Magnetic moments of Li5VNi4O10 (R-3m)

The starting structure is that of Li5FeNi4O10 (R-3m), with Fe replaced by V.

Method
VASP relaxed the atoms and the lattice in PBE+U, with PBE PAW potentials (Li_sv, O, V_pv, Ni_pv), a 520 eV cutoff, Gaussian smearing of 0.05 eV, U = 3.25 eV on V d, U = 6.2 eV on Ni d and 9×9×9 k-points along the computed cell's own vectors. r2SCAN was run once at that geometry, with no U, from the same starting spins. The spins are collinear and spin–orbit coupling is left out, so no moment has an orbital part. An atom's moment is the part within a sphere round it, so the atoms' moments needn't add up to the cell's. In a test, such moments on V to Ni lay typically 0.2 to 0.4 μB from measured ordered moments. In a test, a search of spin orders like the one below ended with antiparallel spins for three in four known antiferromagnets, and with parallel ones for seven in eight ferromagnets.

Computing times, on virtual CPUs of a shared Intel Xeon server
Method | k-points | Work | Runs | Total CPU time
PBE+U (VASP) | 9×9×9 | 1 cell of 20 atoms, relaxed | 10 | 90 h
r2SCAN (VASP) | 9×9×9 | 1 cell of 20 atoms, fixed geometry | 1 | 13 h
A total includes any relaxation, mostly from another method's geometry, and further runs for band edges, spin states, other properties or references, whose cells and meshes can differ.

A machine-learned potential finds that the relaxed structure, once disturbed, distorts and gains about 12 meV per atom or more. In a metal, r2SCAN tends to overstate moments. The PBE+U formation energy is against the pure elements, each relaxed by the same method but with no U on V or Ni. It includes the fitted corrections of Wang et al. (2021) that the Materials Project uses: −0.687 eV for each O, −1.700 eV for each V and −2.541 eV for each Ni. In a test on known compounds, such values lay typically 0.05 eV per atom from measured enthalpies, and over 0.18 in one case of ten. It doesn't show whether the crystal is stable against other compounds.

Structure
The crystal is trigonal, R-3m (No. 166, hexagonal axes), with a = 2.921 Å, c = 72.164 Å. These and the sites are of the conventional cell, and the computed one has 20 atoms.

Element | Site | Position | Spin moment in PBE+U (μB) | Spin moment in r2SCAN (μB)
Li | 6c | 0, 0, 0.2027 | 0.00 | 0.00
Li | 6c | 0, 0, 0.3995 | 0.00 | 0.00
Li | 3a | 0, 0, 0 | 0.00 | 0.00
O | 6c | 0, 0, 0.3513 | −0.19 | −0.02
O | 6c | 0, 0, 0.4479 | −0.12 | 0.02
O | 6c | 0, 0, 0.1513 | −0.01 | 0.01
O | 6c | 0, 0, 0.2494 | −0.19 | −0.02
O | 6c | 0, 0, 0.0480 | −0.20 | −0.02
V | 3b | 0, 0, 1/2 | 1.70 | 1.64
Ni | 6c | 0, 0, 0.0991 | 1.49 | 1.11
Ni | 6c | 0, 0, 0.3003 | 1.43 | 1.00

Results
Net spin moment of the 20-atom cell: PBE+U gives 6.00 μB, r2SCAN gives 6.00 μB
Formation energy: PBE+U gives −1.705 eV/atom
Volume: PBE+U gives 8.88 Å³ per atom

In PBE+U the state given has parallel spins, and no gap or one of under 0.1 eV. Its spins started with sizes of 3 μB on V and 3 μB on Ni. The crystal was first relaxed from a start with parallel spins, and two other patterns of signs were then tried at that geometry. The first state is the one given. The nearest other had antiparallel spins that don't cancel, with a net moment of 2.45 μB for this cell, and lay 2 meV per atom of Ni or V above it. So small a difference leaves the true order open. The relaxation kept the symmetry of the atoms and their starting spins. Any distortions of under 0.02 Å were then averaged out.